Computed properties of Mg5Se3Te2 (Imm2)

This crystal was modelled from Cd5Se3Te2 (Imm2; itself made from CdSe by substitution) by replacing Cd by Mg.

Method
We optimised the atoms and lattice with plane-wave HSE06 in our DFT code, keeping the symmetry. We then ran G0W0@r2SCAN (VASP) on the result. For comparison we relaxed it with r2SCAN (our DFT code).

Computing times, on virtual CPUs of a shared Intel Xeon server
Method | k-points | One run
HSE06 (our DFT code) | 4×4×4 | 92 s on 4 CPUs
r2SCAN (our DFT code) | 6×6×6 | 2.7 min on 2 CPUs
TASK (VASP) | 6×6×6 | not given
mBJ (VASP) | 6×6×6 | not given
SOGGA11-X (VASP) | 4×4×4 | not given
G0W0@r2SCAN (VASP) | 3×3×3 | not given
evGW@r2SCAN (VASP) | 2×2×2 | not given
One run is the wall time to compute the 10-atom cell from scratch, at fixed geometry with those k-points, plus any analysis of its bands, orbitals and charges, which differs between methods. Semilocal runs correct the energies, forces and stresses of HSE06 (our DFT code) for a coarse k-mesh, and a single run's time leaves them out.

The G0W0@r2SCAN gap is rough, as its basis and k-mesh aren't fully converged. Spin-orbit coupling is left out of the properties listed below, though the crystal holds Te. The HSE06 k-mesh is coarse, which can put its gap about 0.05 eV off.

Properties
Band gap (eV): HSE06 gives 2.73, G0W0@r2SCAN gives 3.52, r2SCAN gives 2.51
Formation energy (eV/atom): HSE06 gives −1.250, r2SCAN gives −1.289
Volume per atom (Å³): HSE06 gives 29.10, r2SCAN gives 29.07
Harmonic-mean electron mass (m_e): r2SCAN gives 0.210
Harmonic-mean hole mass (m_e): r2SCAN gives 0.65

In HSE06 the gap is nearly direct. evGW@r2SCAN tends to overestimate gaps. The self-consistent evGW@r2SCAN in the program VASP gives a band gap of 3.87 eV. TASK in the program VASP disagrees on the harmonic-mean electron mass, giving 0.406 m_e. SOGGA11-X typically makes a semiconductor's gap 1.6 eV too wide. The hybrid SOGGA11-X in the program VASP disagrees on the band gap, giving 4.49 eV.

Stability
At 0 K, HSE06 finds no imaginary vibration at the zone centre.

Structure
Orthorhombic, Imm2 (No. 44), with a = 4.352 Å, b = 21.884 Å, c = 6.112 Å
Se 4d (0, 0.0928, 0.750), 2b (1/2, 0, 0.251)
Mg 4d (0, 0.1924, 0.975), 4d (0, 0.4074, 0.015), 2a (0, 0, 0.015)
Te 4d (0, 0.3036, 0.752)